Relaxed structures: SiGe

In SiGe, one Ge atom in 24 (site 2 of 3) was replaced by P or As. All runs used one cell of 48 atoms, in which the atoms and the lattice relaxed.

P substituting for Ge (site 2 of 3) in SiGe (P-3m1), 1 in 24, spin-polarized, relaxed in PBE (GPAW):
{"group": "P3m1", "cell": {"a": 7.907, "c": 19.472}, "sites": [["Ge", "1a", 0, 0, 0.6446], ["Ge", "1a", 0, 0, 0.9774], ["Ge", "1b", "1/3", "2/3", 0.0227], ["Ge", "1b", "1/3", "2/3", 0.3562], ["Ge", "1b", "1/3", "2/3", 0.8115], ["Ge", "3d", 0.0033, 0.5017, 0.1898], ["Ge", "3d", 0.3311, 0.1656, 0.0244], ["Ge", "3d", 0.3325, 0.1663, 0.353], ["Ge", "3d", 0.3338, 0.1669, 0.8113], ["Ge", "3d", 0.5002, 0.0003, 0.6438], ["Ge", "3d", 0.5005, 0.0009, 0.9789], ["P", "1a", 0, 0, 0.1883], ["Si", "1a", 0, 0, 0.3093], ["Si", "1a", 0, 0, 0.519], ["Si", "1a", 0, 0, 0.8526], ["Si", "1b", "1/3", "2/3", 0.1468], ["Si", "1b", "1/3", "2/3", 0.4811], ["Si", "1b", "1/3", "2/3", 0.6858], ["Si", "3d", 0.0019, 0.5009, 0.3139], ["Si", "3d", 0.3297, 0.1648, 0.1494], ["Si", "3d", 0.3314, 0.1657, 0.4793], ["Si", "3d", 0.3337, 0.1668, 0.686], ["Si", "3d", 0.5001, 0.0003, 0.8537], ["Si", "3d", 0.5004, 0.0008, 0.518]]}

As substituting for Ge (site 2 of 3) in SiGe (P-3m1), 1 in 24, spin-polarized, relaxed in PBE (GPAW):
{"group": "P3m1", "cell": {"a": 7.927, "c": 19.513}, "sites": [["As", "1a", 0, 0, 0.1881], ["Ge", "1a", 0, 0, 0.6446], ["Ge", "1a", 0, 0, 0.9778], ["Ge", "1b", "1/3", "2/3", 0.0223], ["Ge", "1b", "1/3", "2/3", 0.3563], ["Ge", "1b", "1/3", "2/3", 0.8108], ["Ge", "3d", 0.0002, 0.5001, 0.9775], ["Ge", "3d", 0.003, 0.5015, 0.1901], ["Ge", "3d", 0.3333, 0.1667, 0.811], ["Ge", "3d", 0.3337, 0.1669, 0.0227], ["Ge", "3d", 0.3341, 0.167, 0.355], ["Ge", "3d", 0.5001, 0.0002, 0.6442], ["Si", "1a", 0, 0, 0.3144], ["Si", "1a", 0, 0, 0.5192], ["Si", "1a", 0, 0, 0.8528], ["Si", "1b", "1/3", "2/3", 0.1466], ["Si", "1b", "1/3", "2/3", 0.4815], ["Si", "1b", "1/3", "2/3", 0.6855], ["Si", "3d", 0.0001, 0.5001, 0.8526], ["Si", "3d", 0.0012, 0.5006, 0.3145], ["Si", "3d", 0.3326, 0.1663, 0.4808], ["Si", "3d", 0.3334, 0.1667, 0.6858], ["Si", "3d", 0.3409, 0.1705, 0.1471], ["Si", "3d", 0.5002, 0.0004, 0.5187]]}
